Relaxed structures: TiMoN2

In TiMoN2, one N atom in 18 was replaced by C, O or P. All runs used one cell of 36 atoms, in which the atoms and the lattice relaxed.

C substituting for N in TiMoN2 (P-3m1), 1 in 18, relaxed in r2SCAN (VASP):
{"group": "R3m", "cell": {"a": 8.61, "c": 16.617}, "sites": [["C", "3a", 0, 0, 0.1933], ["Mo", "9b", 0.2208, 0.1104, 0.2772], ["Mo", "9b", 0.2212, 0.1106, 0.9446], ["Mo", "9b", 0.2218, 0.1109, 0.6109], ["N", "3a", 0, 0, 0.5241], ["N", "3a", 0, 0, 0.8573], ["N", "9b", 0.1105, 0.221, 0.0323], ["N", "9b", 0.1108, 0.2216, 0.3643], ["N", "9b", 0.1108, 0.2217, 0.6979], ["N", "18c", 0, 0.3347, 0.1908], ["Ti", "9b", 0.2219, 0.4438, 0.7776], ["Ti", "9b", 0.222, 0.111, 0.4445], ["Ti", "9b", 0.2222, 0.1111, 0.7776]]}

O substituting for N in TiMoN2 (P-3m1), 1 in 18, relaxed in r2SCAN (VASP):
{"group": "R3m", "cell": {"a": 8.579, "c": 16.675}, "sites": [["Mo", "9b", 0.2197, 0.4393, 0.9464], ["Mo", "9b", 0.2218, 0.4436, 0.278], ["Mo", "9b", 0.2221, 0.4443, 0.6109], ["N", "3a", 0, 0, 0.5243], ["N", "3a", 0, 0, 0.8576], ["N", "9b", 0.1101, 0.555, 0.6976], ["N", "9b", 0.1109, 0.5554, 0.0318], ["N", "9b", 0.1111, 0.5555, 0.365], ["N", "18c", 0.0018, 0.3348, 0.8573], ["O", "3a", 0, 0, 0.186], ["Ti", "9b", 0.22, 0.44, 0.7768], ["Ti", "9b", 0.2218, 0.1109, 0.445], ["Ti", "9b", 0.2222, 0.4444, 0.4447]]}

P substituting for N in TiMoN2 (P-3m1), 1 in 18, relaxed in r2SCAN (VASP):
{"group": "R3m", "cell": {"a": 8.675, "c": 16.783}, "sites": [["Mo", "9b", 0.2138, 0.4276, 0.9475], ["Mo", "9b", 0.2207, 0.1104, 0.9436], ["Mo", "9b", 0.2214, 0.1107, 0.6107], ["N", "3a", 0, 0, 0.5242], ["N", "3a", 0, 0, 0.8571], ["N", "9b", 0.1095, 0.219, 0.6961], ["N", "9b", 0.1097, 0.5548, 0.0315], ["N", "9b", 0.1099, 0.2198, 0.0336], ["N", "18c", 0.0044, 0.3345, 0.5242], ["P", "3a", 0, 0, 0.1948], ["Ti", "9b", 0.2158, 0.4316, 0.7738], ["Ti", "9b", 0.2216, 0.1108, 0.4454], ["Ti", "9b", 0.2222, 0.1111, 0.7773]]}

P substituting for N in TiMoN2 (P-3m1), 1 in 18, relaxed in PBEsol (VASP):
{"group": "R3m", "cell": {"a": 8.579, "c": 16.761}, "sites": [["Mo", "9b", 0.2156, 0.4312, 0.6147], ["Mo", "9b", 0.2212, 0.1106, 0.6104], ["Mo", "9b", 0.2222, 0.4444, 0.9441], ["N", "3a", 0, 0, 0.1923], ["N", "3a", 0, 0, 0.5254], ["N", "9b", 0.1091, 0.2183, 0.3616], ["N", "9b", 0.1099, 0.2198, 0.6988], ["N", "9b", 0.1102, 0.5551, 0.6973], ["N", "18c", 0.0039, 0.3344, 0.192], ["P", "3a", 0, 0, 0.8595], ["Ti", "9b", 0.2151, 0.4302, 0.4401], ["Ti", "9b", 0.2218, 0.1109, 0.4443], ["Ti", "9b", 0.222, 0.111, 0.1124]]}
